Crystal record: NbPb2CGe2 (P3m1)

NbPb2CGe2 was built from SnSi2CGe2 (P3m1; itself made from SiGe by substitution) by replacing Si by Pb, then replacing Sn by Nb.

How was it computed?
We optimised the atoms and lattice with plane-wave PBE in GPAW, keeping the symmetry. For comparison we relaxed it with the machine-learned potential PET-OMat-S and PBEsol (VASP).

Computing times, on virtual CPUs of a shared server
Method | k-points | One run
PBE (GPAW) | 12×12×3 | 1.9 min on 2 CPUs
PBEsol (VASP) | 12×12×3 | not given
r2SCAN (VASP) | 12×12×3 | not given
PET-OMat-S | n/a | under 1 s on 1 CPU
One run is the wall time to compute the 6-atom cell from scratch, at fixed geometry with those k-points, plus any analysis of its bands, orbitals and charges, which differs between methods.

A machine-learned potential finds that this structure, once disturbed, distorts and gains at least 275 meV per atom. The density of states is a broadened average over interpolated bands, and can be 20% or more from the value at the Fermi level itself. The formation energy's elemental references include diamond-cubic C.

Where are the atoms?
The crystal is trigonal (P3m1). Its primitive cell in extended XYZ format, in Å:
6
Lattice="3.3672 0 0 -1.6836 2.916 0 0 0 14.0156" pbc="T T T"
C 1.684 0.972 1.743
Pb 0 0 0.459
Pb 0 1.944 8.665
Ge 0 1.944 5.685
Ge 0 0 11.332
Nb 1.684 0.972 3.651

What does the calculation predict?
Property | Method and value
Formation energy (eV/atom) | PBE gives 0.675, PET-OMat-S gives 0.674, PBEsol gives 0.709
Volume per atom (Å³) | PBE gives 22.94, PET-OMat-S gives 23.56, PBEsol gives 21.94
Density of states at E_F (states/eV per atom) | PBE gives 0.52, PBEsol gives 0.49

It has no band gap in PBE.

What is known of its stability?
At 0 K, PET-OMat-S finds it unstable, with imaginary vibration in a supercell of 24 atoms (down to 106i cm⁻¹). In PBE it is unstable against its elements.